Crystal record: LaBiAl2O6 (Fm-3m)

This crystal was built from LaYAl2O6 (Fm-3m; itself made from LaAlO3 by substitution) by replacing Y by Bi.

Structure relaxed by PBEsol in the program VASP. Also run on that structure: the hybrid HSE06@PBE (GPAW) and TPSS (VASP). Relaxed separately: the machine-learned potential SevenNet-l3i5.

Computing times, on virtual CPUs of a shared server
Method | k-points | One run
PBEsol (VASP) | 6×6×6 | not given
TPSS (VASP) | 6×6×6 | not given
HSE06@PBE (GPAW) | 3×3×3 | 81 s on 2 CPUs
SevenNet-l3i5 | n/a | under 1 s on 1 CPU
One run is the wall time to compute the 10-atom cell from scratch, at fixed geometry with those k-points, plus any analysis of its bands, orbitals and charges, which differs between methods.

A machine-learned potential finds that this structure, once disturbed, distorts and gains at least 28 meV per atom. Spin-orbit coupling is left out of the properties listed below, though the crystal holds Bi.

The crystal is cubic (Fm-3m). Its primitive cell in POSCAR format:
LaBiAl2O6
1.0
0 3.7629 3.7629
3.7629 0 3.7629
3.7629 3.7629 0
O Al Bi La
6 2 1 1
Direct
0.5 0 0.5
0.5 0.5 0
0 0.5 0.5
0 0.5 0
0 0 0.5
0.5 0 0
0.25 0.25 0.25
0.75 0.75 0.75
0.5 0.5 0.5
0 0 0

Al has 6 O at 1.88 Å.

Property | Method and value
Band gap (eV) | PBEsol gives 2.16, HSE06@PBE gives 3.81, TPSS gives 2.34
Formation energy (eV/atom) | PBEsol gives −2.805, SevenNet-l3i5 gives −2.661
Volume per atom (Å³) | PBEsol gives 10.66, SevenNet-l3i5 gives 11.00
Bulk modulus (GPa) | PBEsol gives 206, SevenNet-l3i5 gives 191
Harmonic-mean electron mass (m_e) | PBEsol gives 0.244
Shear modulus (GPa) | PBEsol gives 132, SevenNet-l3i5 gives 107
Debye temperature from elasticity (K) | PBEsol gives 618, SevenNet-l3i5 gives 562

In PBEsol the gap is direct; the valence edge is mainly O p; the conduction edge is mainly Bi p.

At 0 K, PBEsol finds it unstable, with imaginary vibration at the zone centre (down to 194i cm⁻¹).